Trigonal CsReCl6 from first principles

The starting structure is a calculated one from the Open Quantum Materials Database.

The geometry is from r2SCAN (VASP, 450 eV cutoff) under symmetry constraints. Single-point runs followed with PBEsol+SOC (VASP). Values from PBEsol (Quantum ESPRESSO) follow a separate relaxation.

Computing times, on virtual CPUs of a shared AMD EPYC server
Method | k-points | One run
r2SCAN (VASP) | 7×7×7 | not given
r2SCAN (GPAW) | 7×7×7 | 9.1 min on 8 CPUs
PBEsol (Quantum ESPRESSO) | 7×7×7 | not given
PBEsol+SOC (VASP) | 7×7×7 | not given
TASK (VASP) | 7×7×7 | not given
TPSS (VASP) | 7×7×7 | not given
One run is the wall time to compute the 8-atom cell from scratch, at fixed geometry with those k-points, plus any analysis of its bands, orbitals and charges, which differs between methods.

r2SCAN tends to overstate a metal's moments. r2SCAN often misses the gap of magnetic compounds like this one. The density of states is a broadened average over interpolated bands, and can be 20% or more from the value at the Fermi level itself. Bulk CsReCl6 was computed with parallel spins. At its relaxed geometry under PBEsol, one antiparallel start ends about 35 meV per magnetic atom higher, and no other order was tried. That test may not hold for r2SCAN, which finds much larger moments. The k-mesh alone can make changes of about 3% in the density of states, so its trend here is hardly resolved. A review of the runs doubts the density of states from r2SCAN (VASP), as the average over energy may be far from the value at the Fermi level itself, and can even change the other way.

data_CsReCl6
_symmetry_space_group_name_H-M 'R-3m'
_symmetry_Int_Tables_number 166
_cell_length_a 6.823
_cell_length_b 6.823
_cell_length_c 18.465
_cell_angle_alpha 90
_cell_angle_beta 90
_cell_angle_gamma 120
loop_
_atom_site_label
_atom_site_fract_x
_atom_site_fract_y
_atom_site_fract_z
Cl1 0.0127 0.5063 0.0942
Cs1 0 0 0
Re1 0 0 0.5

At 0 K, the machine-learned potential MACE-MPA-0 finds almost no stiffness against one strain.

Method | Formation energy (eV/atom) | Spin moment per atom (μB) | Volume per atom (Å³) | Density of states at E_F (states/eV per atom)
r2SCAN | −1.200 | 0.25 | 31.01 | 0.47
PBEsol | −1.069 | 0.25 | 29.80 | 0.61
PBEsol+SOC | n/a | 0.23 | n/a | 0.61

It has no band gap in r2SCAN, and the states at the Fermi level are mainly Re d and Cl p. Local-orbital PBEsol in the program SIESTA disagrees on the volume per atom, giving 27.37 Å³.